Relaxed structures: Ba2HfZrO6

One point defect at a time was put into Ba2HfZrO6: Zr vacancy; Hf vacancy. The perfect cell has 40 atoms. Its lattice was held, and the atoms relaxed.

A neutral Zr vacancy in Ba2HfZrO6 (P4/mmm), 40-atom cell, spin-polarized, relaxed in PBEsol (VASP):
{"group": "I4/mmm", "cell": {"a": 8.345, "c": 16.693}, "sites": [["Ba", "16m", 0.2362, 0.2362, 0.3796], ["Hf", "4d", 0, 0.5, 0.25], ["Hf", "4e", 0, 0, 0.2443], ["O", "4e", 0, 0, 0.123], ["O", "4e", 0, 0, 0.365], ["O", "8g", 0, 0.5, 0.1265], ["O", "8i", 0, 0.2497, 0], ["O", "8j", 0, 0.2596, 0.5], ["O", "16n", 0, 0.2504, 0.2482], ["Zr", "2a", 0, 0, 0], ["Zr", "4c", 0, 0.5, 0]]}

A neutral Hf vacancy in Ba2HfZrO6 (P4/mmm), 40-atom cell, spin-polarized, relaxed in PBEsol (VASP):
{"group": "I4/mmm", "cell": {"a": 8.345, "c": 16.693}, "sites": [["Ba", "16m", 0.2374, 0.2374, 0.3801], ["Hf", "2a", 0, 0, 0], ["Hf", "4c", 0, 0.5, 0], ["O", "4e", 0, 0, 0.1221], ["O", "4e", 0, 0, 0.3674], ["O", "8g", 0, 0.5, 0.1244], ["O", "8i", 0, 0.2495, 0], ["O", "8j", 0, 0.2612, 0.5], ["O", "16n", 0, 0.2507, 0.2489], ["Zr", "4d", 0, 0.5, 0.25], ["Zr", "4e", 0, 0, 0.2449]]}
